Ta4Pd5Au (Cmmm)

This crystal was built from Ta2Pd3 (I4/mmm) by replacing 16.7% of the Pd by Pt in an ordered pattern, then replacing Pt by Au.

How was it computed?
r2SCAN: meta-GGA DFT (our DFT code), gave the structure
HSE06: hybrid DFT (our DFT code), relaxed for itself
PBEsol: plane-wave DFT (our DFT code), relaxed for itself

Computing times, on virtual CPUs of a shared AMD EPYC server
Method | k-points | One run
r2SCAN (our DFT code) | 7×8×7 | 1.7 min on 1 CPU
PBEsol (our DFT code) | 7×8×7 | 68 s on 1 CPU
MS0 (VASP) | 7×8×7 | not given
r2SCAN+rVV10 (our DFT code) | 7×8×7 | 84 s on 1 CPU
HSE12 (our DFT code) | 7×8×7 | 67 s on 12 CPUs
HSE06 (our DFT code) | 7×8×7 | 59 s on 12 CPUs
One run is the wall time to compute the 10-atom cell from scratch, at fixed geometry with those k-points, plus any analysis of its bands, orbitals and charges, which differs between methods.

HSE06 tends to make a metal's bands too wide and its moments too large, so a GGA is often nearer to measurement. The density of states is a broadened average over interpolated bands, and can be 20% or more from the value at the Fermi level itself.

Where are the atoms?
The crystal is orthorhombic (Cmmm). Its primitive cell in extended XYZ format, in Å:
10
Lattice="2.8368 2.8368 0 2.8279 -2.8279 0 -1.4184 -1.4184 -10.0299" pbc="T T T"
Au 0 0 0
Pd 2.832 0.004 0
Pd 1.418 1.418 -6.032
Pd 1.414 -1.414 -6.036
Pd 2.832 0.004 -3.994
Pd 0 0 -3.998
Ta 1.418 1.418 -2.08
Ta 1.414 -1.414 -2.082
Ta 2.832 0.004 -7.948
Ta 0 0 -7.95

What does the calculation predict?
Formation energy (eV/atom): r2SCAN gives −0.273, HSE06 gives −0.333, PBEsol gives −0.304
Volume per atom (Å³): r2SCAN gives 16.09, HSE06 gives 16.07, PBEsol gives 15.78
Bulk modulus (GPa): PBEsol gives 215
Density of states at E_F (states/eV per atom): r2SCAN gives 0.58, HSE06 gives 0.48, PBEsol gives 0.60
Shear modulus (GPa): PBEsol gives 83
Debye temperature from elasticity (K): PBEsol gives 310

It has no band gap in r2SCAN, and the states at the Fermi level are mainly Ta d and Pd d. It has none in HSE12 or HSE06 either. The force field EAM has no result, as it relaxes the crystal to another structure.

What is known of its stability?
At 0 K, r2SCAN finds no imaginary vibration at the zone centre.